HgZn2SeTe2 (Pm)

The starting structure is that of ZnTe (F-43m), with 1/3 of the Zn replaced by Hg and 1/3 of the Te replaced by Se in one ordered arrangement.

Our DFT code relaxed the cell in HSE06, with our DFT code's soft PAW datasets, plane waves to 420 eV, Gaussian smearing of 0.02 eV. A copy was also relaxed with r2SCAN (our DFT code), the machine-learned potential PET-OMAD-S and PBEsol (our DFT code).

Computing times, on virtual CPUs of a shared AMD EPYC server
Method | k-points | One run
HSE06 (our DFT code) | 3×6×2 | 78 s on 4 CPUs
HSE06 (VASP) | 2×5×2 | not given
PBEsol (our DFT code) | 3×6×2 | 52 s on 1 CPU
r2SCAN (our DFT code) | 3×6×2 | 97 s on 1 CPU
TASK (GPAW) | 3×6×2 | not given
r2SCANh (VASP) | 2×3×1 | not given
PET-OMAD-S | n/a | under 1 s on 1 CPU
One run is the wall time to compute the 12-atom cell from scratch, at fixed geometry with those k-points, plus any analysis of its bands, orbitals and charges, which differs between methods. Semilocal runs correct the energies, forces and stresses of HSE06 (VASP) for a coarse k-mesh, and a single run's time leaves them out.

data_HgZn2SeTe2
_symmetry_space_group_name_H-M 'Pm'
_symmetry_Int_Tables_number 6
_cell_length_a 7.529
_cell_length_b 4.348
_cell_length_c 10.631
_cell_angle_alpha 90
_cell_angle_beta 90.19
_cell_angle_gamma 90
loop_
_atom_site_label
_atom_site_fract_x
_atom_site_fract_y
_atom_site_fract_z
Zn1 0.0171 0 0.4868
Zn2 0.3326 0 0.8382
Zn3 0.1562 0.5 0.1756
Zn4 0.4818 0.5 0.497
Se1 0.1658 0.5 0.4119
Se2 0.8503 0.5 0.0879
Te1 0.0181 0 0.7354
Te2 0.3169 0 0.0859
Te3 0.6666 0 0.4294
Te4 0.4862 0.5 0.7497
Hg1 0.672 0 0.1661
Hg2 0.8363 0.5 0.836

Property | Method and value
Formation energy (eV/atom) | HSE06 gives −0.534, r2SCAN gives −0.476, PET-OMAD-S gives −0.351, PBEsol gives −0.350
Bulk modulus (GPa) | PET-OMAD-S gives 49, PBEsol gives 50
Shear modulus (GPa) | PET-OMAD-S gives 19, PBEsol gives 20

At 0 K, PBEsol finds no imaginary vibration at the zone centre.